Relaxed structures: CsCuCl3

In CsCuCl3, every Cl atom was replaced by Br or I. Each began in the structure of CsCuCl3, and the atoms and the lattice relaxed within its symmetry.

CsCuCl3 (P63/mmc), spin-polarized, unstable to distortion according to a learned potential, relaxed in MS2 (GPAW):
{"group": "P6_3/mmc", "cell": {"a": 7.234, "c": 5.933}, "sites": [["Cl", "6h", 0.1542, 0.3084, 0.25], ["Cs", "2d", "1/3", "2/3", 0.75], ["Cu", "2a", 0, 0, 0]]}

CsCuBr3 (P63/mmc), spin-polarized, unstable to distortion according to a learned potential, relaxed in PBE (GPAW):
{"group": "P6_3/mmc", "cell": {"a": 7.646, "c": 6.424}, "sites": [["Br", "6h", 0.1566, 0.3131, 0.25], ["Cs", "2d", "1/3", "2/3", 0.75], ["Cu", "2a", 0, 0, 0]]}

CsCuBr3 (P63/mmc), spin-polarized, unstable to distortion according to a learned potential, relaxed in MS2 (GPAW):
{"group": "P6_3/mmc", "cell": {"a": 7.552, "c": 6.268}, "sites": [["Br", "6h", 0.1573, 0.3147, 0.25], ["Cs", "2d", "1/3", "2/3", 0.75], ["Cu", "2a", 0, 0, 0]]}

CsCuI3 (P63/mmc), unstable to distortion according to a learned potential, relaxed in PBE (GPAW):
{"group": "P6_3/mmc", "cell": {"a": 8.015, "c": 7.001}, "sites": [["Cs", "2d", "1/3", "2/3", 0.75], ["Cu", "2a", 0, 0, 0], ["I", "6h", 0.1609, 0.3218, 0.25]]}

CsCuI3 (P63/mmc), unstable to distortion according to a learned potential, relaxed in MS2 (GPAW):
{"group": "P6_3/mmc", "cell": {"a": 7.943, "c": 6.795}, "sites": [["Cs", "2d", "1/3", "2/3", 0.75], ["Cu", "2a", 0, 0, 0], ["I", "6h", 0.1609, 0.3219, 0.25]]}
